Relaxed structures: VNbO4

In VNbO4, every V atom was replaced by Ti, Mn or Y. Each began in the structure of VNbO4, and the atoms and the lattice relaxed within its symmetry.

YNbO4 (Cmmm), unstable to distortion according to a learned potential, relaxed in PBEsol (VASP):
{"group": "Cmmm", "cell": {"a": 6.889, "b": 7.087, "c": 3.214}, "sites": [["Nb", "2c", 0, 0.5, 0.5], ["O", "4h", 0.2188, 0, 0.5], ["O", "4i", 0, 0.3217, 0], ["Y", "2a", 0, 0, 0]]}
